Relaxed structures: Eu2MgSi2O7

In Eu2MgSi2O7, one Eu atom in 8 was replaced by Y or La. All runs used one cell of 48 atoms, in which the atoms and the lattice relaxed.

Eu2MgSi2O7 (P-421m), spin-polarized, relaxed in PBEsol:
{"group": "P-42_1m", "cell": {"a": 7.982, "c": 5.102}, "sites": [["Eu", "4e", 0.1648, 0.6648, 0.4917], ["Mg", "2a", 0, 0, 0], ["O", "2c", 0, 0.5, 0.8329], ["O", "4e", 0.1405, 0.3595, 0.2591], ["O", "8f", 0.0795, 0.1886, 0.795], ["Si", "4e", 0.1397, 0.3603, 0.9428]]}

Eu2MgSi2O7 (P-421m), spin-polarized, relaxed in r2SCAN:
{"group": "P-42_1m", "cell": {"a": 8.0, "c": 5.149}, "sites": [["Eu", "4e", 0.1644, 0.6644, 0.4913], ["Mg", "2a", 0, 0, 0], ["O", "2c", 0, 0.5, 0.8396], ["O", "4e", 0.1409, 0.3591, 0.2562], ["O", "8f", 0.0795, 0.1896, 0.801], ["Si", "4e", 0.1392, 0.3608, 0.9444]]}

Eu2MgSi2O7 (P-421m), spin-polarized, relaxed in HSE06:
{"group": "P-42_1m", "cell": {"a": 8.024, "c": 5.185}, "sites": [["Eu", "4e", 0.1656, 0.6656, 0.4911], ["Mg", "2a", 0, 0, 0], ["O", "2c", 0, 0.5, 0.84], ["O", "4e", 0.1409, 0.3591, 0.2536], ["O", "8f", 0.0798, 0.1901, 0.8036], ["Si", "4e", 0.1388, 0.3612, 0.9446]]}

Y substituting for Eu in Eu2MgSi2O7 (P-421m), 1 in 8, spin-polarized, relaxed in PBEsol:
48
Lattice="7.9834 0.0364 5.0424 0.0314 7.9884 5.0501 -7.9884 -0.0314 5.0501" pbc="T T T"
Eu -1.355 2.664 2.575
O 1.28 2.73 3.72
O -3.41 2.486 4.003
O 3.981 0.028 4.107
O -1.53 0.683 4.112
Si 5.08 1.155 4.717
Si -2.942 1.134 4.796
Mg 0.018 0.007 5.049
Mg 4.003 3.992 5.049
Mg 7.971 0.059 5.063
Si 1.169 2.841 5.334
Si -1.088 5.098 5.298
O 0.037 3.973 5.815
O 0.638 1.506 6.117
O 2.504 3.372 6.117
O -2.452 4.61 6.065
O -0.6 6.462 6.065
O -7.228 1.415 6.181
O -5.425 3.218 6.181
O 5.072 1.153 6.329
O -3.09 1.157 6.413
O 2.853 7.1 6.413
Y -5.29 1.28 7.537
Eu 2.682 1.327 7.541
Eu -2.643 6.652 7.53
Eu -1.299 2.692 7.591
Eu -6.643 5.334 7.626
Eu 1.318 5.309 7.591
O 6.901 5.129 8.726
O 1.16 2.85 8.833
O -1.037 5.047 8.751
O -1.512 0.675 9.046
O -3.496 2.441 8.969
O 3.335 5.522 9.046
O 1.569 7.506 8.969
O -6.464 7.389 9.053
O -4.661 5.508 9.162
O -3.956 7.966 9.239
Si -5.112 6.921 9.846
Si 2.887 6.919 9.767
Mg 3.983 4.027 10.113
Si 1.168 2.842 10.438
Si -1.05 5.06 10.366
O 0.055 3.955 10.995
O -2.438 4.583 11.099
O -0.573 6.447 11.099
O 2.889 6.926 11.379
Eu -2.627 6.637 12.551

Y substituting for Eu in Eu2MgSi2O7 (P-421m), 1 in 8, spin-polarized, relaxed in r2SCAN:
48
Lattice="8.0085 0.0372 5.0761 0.0295 8.0163 5.0881 -8.0163 -0.0295 5.0881" pbc="T T T"
Mg -0.011 0.021 0.022
Eu -1.354 2.673 2.603
O 1.279 2.744 3.75
O -3.42 2.489 4.065
O 3.995 0.028 4.159
O -1.549 0.684 4.181
Si -2.962 1.136 4.842
Si 5.088 1.154 4.756
Mg 0.016 0.007 5.085
Mg -4.015 4.004 5.11
Mg 4.016 4.007 5.085
Si -1.088 5.111 5.326
Si 1.166 2.856 5.357
O 0.036 3.987 5.821
O 0.64 1.521 6.124
O 2.501 3.383 6.124
O -2.452 4.628 6.077
O -0.605 6.475 6.077
O -7.256 1.431 6.206
O -5.454 3.233 6.206
O 5.085 1.16 6.359
O -3.108 1.167 6.452
O 2.856 7.13 6.452
Y -5.314 1.291 7.589
Eu 2.689 1.333 7.589
Eu -1.304 2.698 7.642
Eu 1.325 5.327 7.642
Eu -2.653 6.676 7.589
Eu -6.666 5.348 7.691
O -1.042 5.065 8.826
O 6.917 5.151 8.797
O 1.164 2.859 8.911
O -1.527 0.687 9.146
O -3.506 2.446 9.062
O 3.336 5.549 9.146
O 1.577 7.528 9.062
O -6.482 7.413 9.153
O -4.677 5.542 9.269
O -3.975 7.998 9.339
Si 2.898 6.951 9.844
Si -5.129 6.956 9.93
Si -1.05 5.073 10.432
Si 1.166 2.857 10.508
O 0.055 3.968 11.042
O -2.436 4.596 11.148
O -0.573 6.459 11.148
O 2.893 6.954 11.447
Eu -2.641 6.663 12.633

Y substituting for Eu in Eu2MgSi2O7 (P-421m), 1 in 8, spin-polarized, relaxed in HSE06:
48
Lattice="8.0337 0.0382 5.1139 0.0349 8.037 5.119 -8.037 -0.0349 5.119" pbc="T T T"
Mg -0.011 0.023 0.026
Eu -1.376 2.673 2.619
O 1.315 2.721 3.788
O -3.431 2.491 4.102
O 4.003 0.033 4.183
O -1.558 0.697 4.236
Si 5.099 1.155 4.787
Si -2.98 1.137 4.879
Mg 0.019 0.006 5.118
Mg -4.024 4.012 5.145
Mg 4.03 4.017 5.118
Si 1.179 2.857 5.39
Si -1.08 5.116 5.352
O 0.045 3.991 5.841
O -2.447 4.638 6.099
O -0.602 6.483 6.099
O -7.262 1.431 6.24
O 0.65 1.525 6.156
O -5.467 3.226 6.24
O 2.511 3.386 6.156
O 5.1 1.164 6.388
O -3.139 1.175 6.486
O 2.86 7.175 6.486
Y -5.33 1.295 7.629
Eu 2.693 1.343 7.643
Eu -2.644 6.68 7.632
Eu -1.312 2.694 7.691
Eu 1.342 5.348 7.691
Eu -6.674 5.377 7.738
O -1.033 5.069 8.893
O 6.945 5.163 8.863
O 1.177 2.859 8.99
O -3.509 2.444 9.129
O 1.592 7.545 9.129
O -1.529 0.69 9.221
O 3.346 5.565 9.221
O -6.492 7.432 9.221
O -4.698 5.559 9.355
O -3.98 8.016 9.399
Si 2.916 6.974 9.906
Si -5.138 6.981 9.998
Si -1.04 5.076 10.497
Si 1.175 2.861 10.583
O 0.063 3.973 11.116
O -2.431 4.604 11.203
O -0.568 6.467 11.203
O 2.907 6.973 11.507
Eu -2.63 6.666 12.712

La substituting for Eu in Eu2MgSi2O7 (P-421m), 1 in 8, spin-polarized, relaxed in PBEsol:
48
Lattice="8.0141 -0.0038 5.0935 0.0042 8.0061 5.081 -8.0061 -0.0042 5.081" pbc="T T T"
Eu -1.35 2.687 2.586
O 1.178 2.828 3.766
O -3.393 2.485 4.034
O -1.509 0.664 4.091
Si -2.908 1.122 4.802
Si 5.13 1.111 4.804
Mg 0.015 0.002 5.095
Mg 4.003 3.99 5.095
Si 1.134 2.871 5.389
Si -1.11 5.115 5.355
O 0.009 3.996 5.906
O -7.33 1.496 6.14
O -5.502 3.325 6.14
O -2.482 4.631 6.109
O -0.626 6.487 6.109
O 0.63 1.514 6.151
O 2.491 3.375 6.151
O -2.981 1.143 6.423
O 5.12 1.121 6.414
O 2.862 6.986 6.423
La -5.307 1.302 7.586
Eu 2.691 1.314 7.599
Eu -2.667 6.672 7.582
Eu -1.307 2.692 7.663
Eu 1.313 5.313 7.663
Eu -6.688 5.351 7.667
O -1.083 5.089 8.829
O 6.907 5.108 8.832
O 1.123 2.882 8.851
O -1.494 0.669 9.13
O -3.448 2.441 9.1
O 3.336 5.499 9.13
O -6.486 7.394 9.115
O 1.564 7.453 9.1
O -4.665 5.51 9.172
O -3.981 7.986 9.301
O 4.057 7.958 9.307
Si -5.123 6.909 9.883
Si 2.898 6.882 9.885
Mg 0.004 -0.005 10.168
Mg 4.01 4.001 10.168
Si -1.091 5.096 10.443
Si 1.127 2.879 10.458
O 0.021 3.984 11.041
O -2.468 4.614 11.192
O -0.609 6.474 11.192
O 2.888 6.891 11.495
Eu -2.638 6.643 12.666

La substituting for Eu in Eu2MgSi2O7 (P-421m), 1 in 8, spin-polarized, relaxed in r2SCAN:
48
Lattice="8.0384 -0.0048 5.1314 0.001 8.0327 5.1225 -8.0327 -0.001 5.1225" pbc="T T T"
Eu -1.356 2.7 2.611
O 1.176 2.841 3.804
O -3.405 2.484 4.103
O -1.524 0.668 4.153
Si 5.139 1.11 4.849
Si -2.921 1.12 4.851
Mg 0.013 0.003 5.133
Mg 4.014 4.004 5.133
Si 1.13 2.887 5.419
Si -1.111 5.128 5.387
O 0.007 4.01 5.92
O -2.483 4.647 6.125
O -0.631 6.5 6.125
O -7.364 1.518 6.166
O 0.632 1.528 6.165
O -5.535 3.347 6.166
O 2.488 3.385 6.165
O -2.978 1.143 6.465
O 5.133 1.128 6.45
O 2.874 6.994 6.465
La -5.332 1.315 7.642
Eu -2.68 6.696 7.639
Eu 2.698 1.318 7.658
Eu -1.311 2.699 7.723
Eu 1.318 5.328 7.723
Eu -6.716 5.372 7.734
O 1.126 2.891 8.936
O -1.094 5.111 8.91
O 6.924 5.127 8.911
O -1.508 0.677 9.238
O -3.452 2.447 9.203
O 3.34 5.525 9.238
O -6.5 7.421 9.226
O 1.57 7.469 9.203
O -4.684 5.539 9.275
O -3.992 8.008 9.408
O 4.064 7.986 9.41
Si -5.136 6.937 9.973
Si 2.908 6.911 9.971
Mg 0.004 -0.001 10.25
Mg 4.018 4.013 10.25
Si 1.122 2.895 10.535
Si -1.095 5.111 10.516
O 0.016 4.001 11.094
O -2.471 4.631 11.248
O -0.615 6.488 11.248
O 2.89 6.916 11.573
Eu -2.656 6.673 12.758

La substituting for Eu in Eu2MgSi2O7 (P-421m), 1 in 8, spin-polarized, relaxed in HSE06:
48
Lattice="8.0434 -0.0115 5.1433 -0.0126 8.0445 5.1452 -8.0445 0.0126 5.1452" pbc="T T T"
Eu -1.362 2.704 2.62
O 1.175 2.841 3.828
O -3.417 2.486 4.141
O -1.518 0.713 4.177
Si 5.136 1.105 4.846
Si -2.935 1.116 4.877
Mg 0.017 0.02 5.133
Mg 3.995 3.999 5.133
Mg -8.028 0.043 5.161
Mg -4.059 4.012 5.161
Si 1.133 2.883 5.434
Si -1.113 5.129 5.405
O 0.004 4.012 5.931
O -2.492 4.655 6.128
O -0.639 6.508 6.128
O 0.64 1.529 6.185
O 2.487 3.376 6.185
O -7.484 1.582 6.254
O -5.598 3.468 6.254
O 5.132 1.131 6.444
O -2.918 1.131 6.49
O 2.885 6.934 6.49
La -5.329 1.313 7.583
Eu -2.696 6.711 7.636
Eu 2.679 1.337 7.763
Eu -1.307 2.697 7.757
Eu 1.319 5.323 7.757
Eu -6.733 5.391 7.766
O -1.129 5.145 8.941
O 6.912 5.136 8.946
O 1.108 2.908 9.008
O -3.433 2.467 9.234
O 1.549 7.449 9.234
O -1.51 0.684 9.288
O -4.742 5.547 9.322
O 3.332 5.526 9.288
O -6.515 7.445 9.287
O -3.929 7.945 9.442
O 4.057 7.991 9.428
Si 2.899 6.925 9.992
Si -5.145 6.963 10.023
Si -1.118 5.134 10.545
Si 1.113 2.903 10.611
O -0.016 4.031 11.111
O -2.503 4.666 11.26
O -0.65 6.519 11.26
O 2.872 6.928 11.589
Eu -2.673 6.689 12.792
